Relaxed structures: Ga4Al3Sb7

One point defect at a time was put into Ga4Al3Sb7: Al vacancy (site 1 of 2); Al-on-Ga antisite (site 2 of 2). The perfect cell has 28 atoms. Its lattice was held, and the atoms relaxed.

Ga4Al3Sb7 (P1), relaxed in r2SCAN (our DFT code):
28
Lattice="6.879 -3.0763 0.0002 -1.3755 6.1526 9.6298 -1.3755 -6.1526 9.6298" pbc="T T T"
Sb 2.751 -1.086 1.368
Ga 0.685 0.439 2.049
Sb 5.509 -4.178 2.739
Al 3.44 -2.64 3.431
Al -0.688 -2.643 4.815
Sb 4.128 -1.111 5.512
Al 2.064 0.437 6.199
Sb -0.006 -1.102 6.89
Ga 4.819 -2.637 7.581
Sb 2.752 -4.162 8.262
Sb 2.752 1.99 8.262
Ga 0.687 -2.632 8.951
Ga 0.687 3.521 8.951
Sb -1.376 -4.168 9.63
Sb -1.376 1.985 9.63
Ga 3.441 -5.708 10.309
Ga 3.441 0.445 10.309
Sb 1.376 -1.086 10.998
Ga -0.69 0.439 11.679
Sb 4.133 -4.178 12.369
Al 2.064 -2.64 13.061
Sb -0.001 -4.187 13.748
Sb -0.001 1.965 13.748
Al -2.063 -2.643 14.445
Sb 2.753 -1.111 15.142
Al 0.689 0.437 15.829
Sb -1.382 -1.102 16.52
Ga 3.443 -2.637 17.211

Ga4Al3Sb7 (P1), relaxed in PBEsol (our DFT code):
28
Lattice="6.855 -3.0655 0.0001 -1.3708 6.131 9.5965 -1.3708 -6.131 9.5965" pbc="T T T"
Sb 2.741 -1.08 1.362
Ga 0.681 0.437 2.041
Sb 5.49 -4.164 2.727
Al 3.427 -2.63 3.419
Al -0.685 -2.632 4.798
Sb 4.115 -1.109 5.496
Al 2.057 0.436 6.178
Sb -0.006 -1.098 6.87
Ga 4.804 -2.628 7.556
Sb 2.743 -4.146 8.234
Sb 2.743 1.985 8.234
Ga 0.685 -2.623 8.921
Ga 0.685 3.508 8.921
Sb -1.371 -4.153 9.596
Sb -1.371 1.978 9.596
Ga 3.428 -5.689 10.272
Ga 3.428 0.442 10.272
Sb 1.37 -1.08 10.959
Ga -0.689 0.437 11.637
Sb 4.119 -4.164 12.323
Al 2.057 -2.63 13.016
Sb -0.002 -4.174 13.698
Sb -0.002 1.957 13.698
Al -2.056 -2.632 14.395
Sb 2.744 -1.109 15.092
Al 0.686 0.436 15.774
Sb -1.377 -1.098 16.466
Ga 3.433 -2.628 17.153

Ga4Al3Sb7 (P1), relaxed in SOGGA (VASP):
28
Lattice="6.8368 -3.0576 0.0001 -1.3672 6.1152 9.5734 -1.3672 -6.1152 9.5734" pbc="T T T"
Sb 2.733 -1.074 1.355
Ga 0.679 0.436 2.031
Sb 5.477 -4.154 2.715
Al 3.418 -2.623 3.408
Al -0.683 -2.625 4.787
Sb 4.105 -1.111 5.487
Al 2.052 0.435 6.166
Sb -0.008 -1.096 6.859
Ga 4.792 -2.621 7.542
Sb 2.736 -4.131 8.218
Sb 2.736 1.984 8.218
Ga 0.683 -2.616 8.901
Ga 0.683 3.499 8.901
Sb -1.367 -4.14 9.573
Sb -1.367 1.975 9.573
Ga 3.42 -5.674 10.246
Ga 3.42 0.441 10.246
Sb 1.365 -1.074 10.929
Ga -0.689 0.436 11.605
Sb 4.11 -4.154 12.288
Al 2.051 -2.623 12.982
Sb -0.003 -4.169 13.66
Sb -0.003 1.947 13.66
Al -2.051 -2.625 14.36
Sb 2.737 -1.111 15.06
Al 0.685 0.435 15.739
Sb -1.376 -1.096 16.432
Ga 3.425 -2.621 17.115

A neutral Al vacancy (site 1 of 2) in Ga4Al3Sb7 (P1), 28-atom cell, relaxed in r2SCAN (our DFT code):
27
Lattice="6.879 -3.0763 0.0002 -1.3755 6.1526 9.6298 -1.3755 -6.1526 9.6298" pbc="T T T"
Sb 2.771 -1.1 1.379
Ga 0.741 0.472 2.138
Sb 5.51 -4.164 2.693
Al 3.471 -2.609 3.49
Sb 1.371 1.82 4.394
Al -0.655 -2.602 4.817
Sb 3.898 -1.002 5.61
Sb 0.252 -0.923 6.741
Ga 4.902 -2.629 7.453
Sb 2.666 1.891 8.058
Sb 2.82 -4.153 8.246
Ga 0.721 -2.568 8.833
Ga 0.716 3.486 8.935
Sb -1.324 -4.139 9.644
Sb 5.485 -1.104 9.597
Ga 3.396 0.451 10.224
Ga 3.456 -5.708 10.317
Sb 1.353 -1.123 10.999
Ga -0.72 0.428 11.666
Sb 4.11 -4.195 12.414
Al 1.983 -2.695 13.136
Sb 0.006 1.962 13.731
Al 4.74 -5.796 14.5
Sb 2.774 -1.098 15.166
Al 0.679 0.433 15.83
Sb -1.41 -1.101 16.537
Ga 3.39 -2.665 17.262

A neutral Al vacancy (site 1 of 2) in Ga4Al3Sb7 (P1), 28-atom cell, relaxed in PBEsol (our DFT code):
27
Lattice="6.855 -3.0655 0.0001 -1.3708 6.131 9.5965 -1.3708 -6.131 9.5965" pbc="T T T"
Sb 2.769 -1.102 1.362
Ga 0.752 0.489 2.131
Sb 5.499 -4.142 2.678
Al 3.469 -2.577 3.498
Sb 1.384 1.727 4.445
Al -0.645 -2.568 4.82
Sb 3.822 -0.931 5.61
Sb 0.305 -0.841 6.687
Ga 4.889 -2.595 7.402
Sb 2.628 1.807 7.963
Sb 2.819 -4.123 8.207
Ga 0.72 -2.533 8.773
Ga 0.732 3.449 8.897
Sb -1.31 -4.123 9.591
Sb 5.455 -1.095 9.565
Ga 3.363 0.467 10.191
Ga 3.45 -5.68 10.275
Sb 1.34 -1.134 10.969
Ga -0.723 0.429 11.629
Sb 4.097 -4.193 12.384
Al 1.956 -2.711 13.116
Sb 0.01 1.965 13.68
Al 4.735 -5.81 14.451
Sb 2.774 -1.1 15.123
Al 0.674 0.429 15.777
Sb -1.41 -1.108 16.48
Ga 3.35 -2.684 17.222

A neutral Al vacancy (site 1 of 2) in Ga4Al3Sb7 (P1), 28-atom cell, relaxed in SOGGA (VASP):
27
Lattice="6.8368 -3.0576 0.0001 -1.3672 6.1152 9.5734 -1.3672 -6.1152 9.5734" pbc="T T T"
Sb 2.768 -1.096 1.356
Ga 0.758 0.487 2.129
Sb 5.483 -4.127 2.658
Al 3.463 -2.565 3.497
Sb 1.371 1.701 4.468
Al -0.643 -2.558 4.801
Sb 3.768 -0.911 5.618
Sb 0.333 -0.821 6.65
Ga 4.889 -2.583 7.369
Sb 2.618 1.8 7.925
Sb 2.827 -4.105 8.183
Ga 0.729 -2.522 8.743
Ga 0.73 3.433 8.878
Sb 5.438 -1.093 9.536
Sb -1.293 -4.103 9.572
Ga 3.446 -5.666 10.247
Ga 3.349 0.461 10.156
Sb 1.334 -1.132 10.942
Ga -0.726 0.421 11.595
Sb 4.081 -4.186 12.357
Al 1.941 -2.713 13.094
Sb 0.009 1.955 13.638
Al 4.707 -5.805 14.427
Sb 2.771 -1.101 15.096
Al 0.67 0.428 15.741
Sb -1.413 -1.108 16.448
Ga 3.342 -2.675 17.197

A neutral Al-on-Ga antisite (site 2 of 2) in Ga4Al3Sb7 (P1), 28-atom cell, relaxed in r2SCAN (our DFT code):
28
Lattice="6.879 -3.0763 0.0002 -1.3755 6.1526 9.6298 -1.3755 -6.1526 9.6298" pbc="T T T"
Sb 2.745 -1.095 1.372
Ga 0.684 0.434 2.051
Sb 5.506 -4.179 2.74
Al 3.437 -2.642 3.434
Al 6.19 -5.719 4.815
Sb 4.129 -1.107 5.509
Al 2.064 0.438 6.198
Sb -0.007 -1.099 6.888
Ga 4.819 -2.632 7.574
Sb 2.751 -4.155 8.252
Sb 2.752 1.989 8.262
Ga 0.688 -2.629 8.946
Ga 0.684 3.515 8.952
Sb -1.368 -4.175 9.627
Sb 5.501 -1.094 9.628
Al 3.441 -5.706 10.311
Ga 3.44 0.444 10.31
Sb 1.376 -1.088 10.998
Ga -0.686 0.443 11.68
Sb 4.138 -4.171 12.378
Al 2.065 -2.637 13.065
Sb 0 -4.187 13.746
Sb -0.002 1.965 13.749
Al -2.06 -2.641 14.447
Sb 2.751 -1.109 15.145
Al 0.686 0.438 15.828
Sb -1.379 -1.105 16.522
Ga 3.446 -2.641 17.209

A neutral Al-on-Ga antisite (site 2 of 2) in Ga4Al3Sb7 (P1), 28-atom cell, relaxed in PBEsol (our DFT code):
28
Lattice="6.855 -3.0655 0.0001 -1.3708 6.131 9.5965 -1.3708 -6.131 9.5965" pbc="T T T"
Sb 2.732 -1.091 1.367
Ga 0.68 0.432 2.043
Sb 5.486 -4.165 2.728
Al 3.425 -2.633 3.423
Al 6.168 -5.698 4.798
Sb 4.116 -1.104 5.492
Al 2.057 0.437 6.177
Sb -0.008 -1.096 6.867
Ga 4.804 -2.623 7.549
Sb 2.742 -4.137 8.224
Sb 2.743 1.984 8.234
Ga 0.685 -2.62 8.916
Ga 0.682 3.502 8.922
Sb -1.362 -4.161 9.593
Sb 5.481 -1.09 9.595
Al 3.428 -5.687 10.274
Ga 3.428 0.441 10.272
Sb 1.37 -1.082 10.958
Ga -0.684 0.441 11.637
Sb 4.124 -4.155 12.334
Al 2.058 -2.627 13.02
Sb -0.001 -4.175 13.696
Sb -0.003 1.956 13.699
Al -2.052 -2.631 14.397
Sb 2.742 -1.107 15.096
Al 0.684 0.437 15.774
Sb -1.375 -1.102 16.468
Ga 3.435 -2.633 17.15

A neutral Al-on-Ga antisite (site 2 of 2) in Ga4Al3Sb7 (P1), 28-atom cell, relaxed in SOGGA (VASP):
28
Lattice="6.8368 -3.0576 0.0001 -1.3672 6.1152 9.5734 -1.3672 -6.1152 9.5734" pbc="T T T"
Sb 2.721 -1.088 1.362
Ga 0.676 0.43 2.034
Sb 5.473 -4.155 2.716
Al 3.416 -2.627 3.414
Al 6.152 -5.683 4.787
Sb 4.107 -1.104 5.482
Al 2.052 0.437 6.165
Sb -0.01 -1.093 6.856
Ga 4.793 -2.615 7.533
Sb 2.735 -4.118 8.204
Sb 2.736 1.984 8.218
Ga 0.684 -2.612 8.897
Ga 0.68 3.491 8.903
Sb -1.354 -4.151 9.568
Sb 5.466 -1.086 9.571
Al 3.419 -5.673 10.247
Ga 3.419 0.44 10.245
Sb 1.366 -1.075 10.929
Ga -0.683 0.441 11.605
Sb 4.117 -4.142 12.302
Al 2.051 -2.618 12.986
Sb -0.001 -4.169 13.657
Sb -0.004 1.946 13.663
Al -2.045 -2.624 14.362
Sb 2.735 -1.108 15.064
Al 0.681 0.435 15.739
Sb -1.373 -1.101 16.435
Ga 3.427 -2.627 17.112

A neutral Al-on-Ga antisite (site 2 of 2) in Ga4Al3Sb7 (P1), 28-atom cell, relaxed in optB88-vdW (CP2K):
28
Lattice="6.9704 -3.1182 0.0056 -1.3863 6.2365 9.7631 -1.3863 -6.2365 9.7631" pbc="T T T"
Sb 2.795 -1.102 1.405
Ga 0.665 0.428 2.102
Sb 5.565 -4.25 2.819
Al 3.494 -2.667 3.487
Al -0.677 -2.685 4.897
Sb 4.203 -1.105 5.571
Al 2.107 0.434 6.275
Sb 0.017 -1.117 6.975
Ga 4.893 -2.66 7.671
Sb 2.814 -4.239 8.373
Sb 2.771 1.998 8.366
Ga 0.709 -2.686 9.068
Ga 0.701 3.595 9.063
Sb 5.579 -7.37 9.761
Sb 5.579 -1.092 9.766
Al 3.509 -5.794 10.463
Ga 3.474 0.463 10.468
Sb 1.385 -1.111 11.165
Ga -0.719 0.464 11.862
Sb 4.187 -4.245 12.564
Al 2.106 -2.676 13.242
Sb 0.023 -4.238 13.951
Sb 0.027 2.01 13.958
Al -2.054 -2.674 14.649
Sb 2.802 -1.115 15.331
Al 0.727 0.449 16.043
Sb -1.377 -1.097 16.724
Ga 3.466 -2.689 17.427
